Relaxed structures: In5P2As3

In In5P2As3, one P atom in 6 was replaced by N, Si or Te. All runs used one cell of 30 atoms, in which the atoms and the lattice relaxed.

In5P2As3 (C2), relaxed in r2SCAN+SOC:
{"group": "C2", "cell": {"a": 13.464, "b": 6.026, "c": 9.522, "beta": 134.97}, "sites": [["As", "2b", 0, 0.0002, 0.5], ["As", "4c", 0.0983, 0.5, 0.2967], ["In", "2a", 0, 0.7635, 0], ["In", "4c", 0.1059, 0.2502, 0.8075], ["In", "4c", 0.202, 0.743, 0.6059], ["P", "4c", 0.1997, 0, 0.098]]}

N substituting for P in In5P2As3 (C2), 1 in 6, relaxed in r2SCAN:
30
Lattice="-6.6523 -0.0003 -6.6624 6.6579 -0.0001 -6.6681 6.6549 -8.9461 -0.0031" pbc="T T T"
As 2.728 -2.938 -11.987
In 0.635 -1.498 -11.336
P 5.337 -5.963 -10.651
In 3.272 -4.591 -10.025
P 1.245 -6.011 -9.354
P 1.414 -0.003 -9.407
In 6.085 -7.452 -8.73
In -0.658 -4.445 -8.663
As 4.006 -2.947 -8.103
As 4.061 -8.944 -7.937
In 1.988 -7.415 -7.369
In 8.638 -4.424 -7.377
In 1.99 -1.45 -7.373
As 6.669 -6.012 -6.609
As -0.008 -2.941 -6.593
In 11.269 -7.404 -5.953
In 4.696 -4.399 -6.018
In -1.888 -1.28 -5.721
As 2.739 -6.004 -5.301
As 2.581 -0.003 -5.251
In 0.69 -4.504 -4.596
In 7.053 -7.629 -4.527
P 5.336 -2.983 -3.99
N -1.322 -0.003 -3.983
In 3.571 -7.698 -3.424
In 3.342 -1.575 -3.276
P 1.265 -2.932 -2.675
In -0.73 -1.324 -2.282
As 3.98 -6.008 -1.413
As 6.591 -8.945 -0.082

N substituting for P in In5P2As3 (C2), 1 in 6, relaxed in PBEsol:
30
Lattice="-6.6229 -0.0002 -6.6382 6.6329 0.0002 -6.6482 6.6276 -8.9121 -0.005" pbc="T T T"
As 2.725 -2.926 -11.948
In 0.636 -1.494 -11.297
P 5.319 -5.937 -10.617
In 3.258 -4.579 -9.993
P 1.412 -0.001 -9.378
P 1.24 -5.989 -9.324
In 6.065 -7.423 -8.705
In -0.653 -4.428 -8.635
As 3.992 -2.936 -8.081
As 4.048 -8.91 -7.913
In 8.603 -4.404 -7.357
In 1.984 -1.439 -7.351
In 1.981 -7.385 -7.346
As 6.646 -5.992 -6.588
As -0.006 -2.93 -6.571
In 4.68 -4.379 -6.001
In 11.225 -7.372 -5.935
In -1.875 -1.271 -5.698
As 2.732 -5.981 -5.282
As 2.573 -0.002 -5.232
In 0.69 -4.487 -4.579
In 7.023 -7.602 -4.51
P 5.316 -2.974 -3.979
N -1.314 -0.003 -3.968
In 3.559 -7.674 -3.415
In 3.329 -1.573 -3.266
P 1.258 -2.919 -2.666
In -0.727 -1.317 -2.277
As 3.961 -5.987 -1.412
As -0.065 -0.001 -0.078

Si substituting for P in In5P2As3 (C2), 1 in 6, relaxed in r2SCAN:
30
Lattice="-6.7748 0.0005 -6.7683 6.7681 0.0025 -6.7616 6.7701 -9.0007 0.0053" pbc="T T T"
As 0.021 -0.01 -13.506
As 2.697 -3.003 -12.161
In 0.65 -1.502 -11.422
P 5.42 -5.993 -10.807
In 3.396 -4.557 -10.138
P 8.079 -8.99 -9.451
P 1.364 -5.986 -9.492
In -0.647 -4.518 -8.859
In 6.087 -7.497 -8.83
As -2.74 -0.008 -8.168
As 4.078 -3 -8.116
In 2.014 -7.445 -7.479
In 8.789 -4.462 -7.479
In 2.015 -1.468 -7.479
As 6.774 -5.998 -6.762
As -0.022 -3.001 -6.782
In -2.036 -1.435 -6.06
In 11.55 -7.458 -6.05
In 4.744 -4.478 -6.032
As 9.498 -8.985 -5.409
As 2.684 -5.994 -5.374
In 7.423 -7.518 -4.674
In 0.63 -4.482 -4.691
Si 5.421 -8.996 -4.04
P 5.423 -3.003 -4.043
In 3.365 -7.61 -3.375
In 3.374 -1.581 -3.412
P 1.353 -3.008 -2.715
In -0.634 -1.484 -2.077
As 4.064 -6 -1.369

Si substituting for P in In5P2As3 (C2), 1 in 6, relaxed in PBEsol:
30
Lattice="-6.7459 0.0005 -6.7409 6.7405 0.0019 -6.7355 6.7423 -8.9572 0.0043" pbc="T T T"
As 0.024 -0.013 -13.452
As 2.688 -2.988 -12.112
In 0.648 -1.495 -11.372
P 5.4 -5.965 -10.764
In 3.384 -4.538 -10.098
P 1.36 -5.958 -9.457
P 8.045 -8.946 -9.413
In 6.061 -7.462 -8.797
In -0.642 -4.497 -8.827
As 4.064 -2.985 -8.085
As -2.731 -0.009 -8.137
In 2.005 -7.405 -7.45
In 8.753 -4.438 -7.452
In 2.007 -1.461 -7.451
As -0.024 -2.987 -6.757
As 6.747 -5.971 -6.734
In 11.505 -7.42 -6.027
In 4.725 -4.456 -6.007
In -2.026 -1.425 -6.036
As 9.46 -8.941 -5.39
As 2.673 -5.966 -5.349
In 7.394 -7.48 -4.655
In 0.627 -4.46 -4.672
Si 5.399 -8.952 -4.025
P 5.402 -2.988 -4.027
In 3.349 -7.577 -3.36
In 3.36 -1.577 -3.401
P 1.346 -2.993 -2.705
In -0.628 -1.478 -2.07
As 4.046 -5.972 -1.366

Te substituting for P in In5P2As3 (C2), 1 in 6, relaxed in r2SCAN:
30
Lattice="-6.8117 0.0044 -6.8174 6.8048 0.0078 -6.8105 6.806 -9.1439 0.0117" pbc="T T T"
As 6.832 -9.121 -13.571
As 2.669 -3.072 -12.221
In 0.638 -1.51 -11.508
P 5.451 -6.093 -10.88
In 3.437 -4.636 -10.201
P 1.385 -6.058 -9.53
P 1.3 -0.001 -9.525
In 6.121 -7.617 -8.902
In -0.644 -4.568 -8.939
As 4.049 -9.127 -8.236
As 4.063 -3.065 -8.154
In 2.023 -7.572 -7.533
In 8.838 -4.528 -7.527
In 2.021 -1.465 -7.535
As 6.788 -6.06 -6.847
As 0.018 -3.072 -6.842
In -2.125 -1.649 -6.318
In 11.605 -7.575 -6.078
In 4.764 -4.526 -6.05
As 2.767 -0.01 -5.455
As 2.682 -6.061 -5.446
In 7.685 -7.445 -4.795
In 0.613 -4.562 -4.72
P 5.453 -3.04 -4.066
Te -1.35 0.004 -4.078
In 3.4 -1.603 -3.426
In 3.174 -7.531 -3.321
P 1.391 -3.08 -2.743
In -0.571 -1.689 -1.872
As 4.105 -6.068 -1.338

Te substituting for P in In5P2As3 (C2), 1 in 6, relaxed in PBEsol:
30
Lattice="-6.7798 0.0015 -6.7837 6.7754 0.0046 -6.7793 6.7755 -9.1044 0.0062" pbc="T T T"
As 6.803 -9.086 -13.512
As 2.658 -3.067 -12.162
In 0.639 -1.508 -11.453
P 5.429 -6.074 -10.832
In 3.425 -4.627 -10.155
P 1.381 -6.034 -9.487
P 1.294 -0.006 -9.481
In 6.098 -7.589 -8.865
In -0.638 -4.552 -8.902
As 4.032 -9.09 -8.204
As 4.042 -3.056 -8.118
In 2.015 -7.541 -7.503
In 8.799 -4.51 -7.496
In 2.013 -1.458 -7.501
As 6.755 -6.035 -6.819
As 0.022 -3.064 -6.812
In -2.112 -1.643 -6.284
In 11.553 -7.543 -6.053
In 4.745 -4.505 -6.02
As 2.671 -6.036 -5.425
As 2.756 -0.013 -5.428
In 7.648 -7.417 -4.774
In 0.61 -4.547 -4.697
Te -1.343 0.002 -4.059
P 5.431 -3.024 -4.048
In 3.385 -1.603 -3.409
In 3.164 -7.505 -3.31
P 1.383 -3.07 -2.735
In -0.568 -1.682 -1.867
As 4.088 -6.041 -1.337

Te substituting for P in In5P2As3 (C2), 1 in 6, relaxed in r2SCAN+SOC:
30
Lattice="-6.8106 0.0029 -6.8133 6.8064 0.0049 -6.809 6.8072 -9.1409 0.0074" pbc="T T T"
As 6.835 -9.122 -13.57
As 2.672 -3.075 -12.218
In 0.642 -1.514 -11.504
P 5.453 -6.095 -10.879
In 3.44 -4.638 -10.199
P 1.388 -6.057 -9.528
P 1.301 -0.004 -9.521
In 6.124 -7.617 -8.901
In -0.641 -4.57 -8.938
As 4.052 -9.126 -8.237
As 4.064 -3.066 -8.152
In 2.026 -7.573 -7.533
In 8.84 -4.53 -7.527
In 2.024 -1.467 -7.533
As 6.789 -6.06 -6.846
As 0.02 -3.074 -6.842
In -2.122 -1.651 -6.316
In 11.607 -7.575 -6.08
In 4.765 -4.527 -6.049
As 2.768 -0.011 -5.454
As 2.683 -6.06 -5.446
In 7.687 -7.444 -4.796
In 0.614 -4.563 -4.72
P 5.455 -3.039 -4.067
Te -1.351 0.002 -4.077
In 3.401 -1.604 -3.426
In 3.175 -7.529 -3.323
P 1.39 -3.08 -2.744
In -0.57 -1.69 -1.871
As 4.106 -6.066 -1.341
